Relaxed structures: GeScBiTe4

A uniaxial stress strained GeScBiTe4 along [001]. Positive strain is tensile. Indices refer to the conventional cell of the ordered crystal (F222). On the tetragonal axes of the simpler crystal in which Bi and Sc aren't told apart, [001] is of the type <001>. The atoms and the rest of the lattice relaxed, so that the only stress is the imposed one.

GeScBiTe4 (I-4m2), +1% uniaxial strain along [001], relaxed in r2SCAN:
{"group": "F222", "cell": {"a": 8.586, "b": 8.591, "c": 12.184}, "sites": [["Bi", "4b", 0, 0, 0.5], ["Ge", "4a", 0, 0, 0], ["Sc", "4d", 0.25, 0.25, 0.75], ["Te", "8g", 0, 0, 0.2422], ["Te", "8h", 0.25, 0.25, 0.5102]]}

GeScBiTe4 (I-4m2), +1% uniaxial strain along [001], relaxed in PBEsol:
{"group": "F222", "cell": {"a": 8.487, "b": 8.488, "c": 12.024}, "sites": [["Bi", "4b", 0, 0, 0.5], ["Ge", "4a", 0, 0, 0], ["Sc", "4c", 0.25, 0.25, 0.25], ["Te", "8g", 0, 0, 0.2411], ["Te", "8h", 0.25, 0.25, 0.0083]]}

GeScBiTe4 (I-4m2), +2% uniaxial strain along [001], relaxed in r2SCAN:
{"group": "I-4m2", "cell": {"a": 6.068, "c": 12.305}, "sites": [["Bi", "2b", 0, 0, 0.5], ["Ge", "2a", 0, 0, 0], ["Sc", "2d", 0, 0.5, 0.75], ["Te", "4e", 0, 0, 0.2426], ["Te", "4f", 0, 0.5, 0.5121]]}

GeScBiTe4 (I-4m2), +2% uniaxial strain along [001], relaxed in PBEsol:
{"group": "I-4m2", "cell": {"a": 5.997, "c": 12.143}, "sites": [["Bi", "2b", 0, 0, 0.5], ["Ge", "2a", 0, 0, 0], ["Sc", "2d", 0, 0.5, 0.75], ["Te", "4e", 0, 0, 0.2413], ["Te", "4f", 0, 0.5, 0.5104]]}

GeScBiTe4 (I-4m2), +3% uniaxial strain along [001], relaxed in r2SCAN:
{"group": "F222", "cell": {"a": 8.574, "b": 8.577, "c": 12.426}, "sites": [["Bi", "4b", 0, 0, 0.5], ["Ge", "4a", 0, 0, 0], ["Sc", "4c", 0.25, 0.25, 0.25], ["Te", "8g", 0, 0, 0.243], ["Te", "8h", 0.25, 0.25, 0.014]]}

GeScBiTe4 (I-4m2), +3% uniaxial strain along [001], relaxed in PBEsol:
{"group": "F222", "cell": {"a": 8.475, "b": 8.475, "c": 12.262}, "sites": [["Bi", "4b", 0, 0, 0.5], ["Ge", "4a", 0, 0, 0], ["Sc", "4c", 0.25, 0.25, 0.25], ["Te", "8g", 0, 0, 0.2415], ["Te", "8h", 0.25, 0.25, 0.0125]]}

GeScBiTe4 (I-4m2), +3% uniaxial strain along [001], other dimensions held, relaxed in r2SCAN:
{"group": "I-4m2", "cell": {"a": 6.077, "c": 12.426}, "sites": [["Bi", "2b", 0, 0, 0.5], ["Ge", "2a", 0, 0, 0], ["Sc", "2d", 0, 0.5, 0.75], ["Te", "4e", 0, 0, 0.2431], ["Te", "4f", 0, 0.5, 0.514]]}

GeScBiTe4 (I-4m2), +3% uniaxial strain along [001], other dimensions held, relaxed in PBEsol:
{"group": "F222", "cell": {"a": 8.491, "b": 8.498, "c": 12.262}, "sites": [["Bi", "4b", 0, 0, 0.5], ["Ge", "4a", 0, 0, 0], ["Sc", "4d", 0.25, 0.25, 0.75], ["Te", "8g", 0, 0, 0.2416], ["Te", "8h", 0.25, 0.25, 0.5125]]}
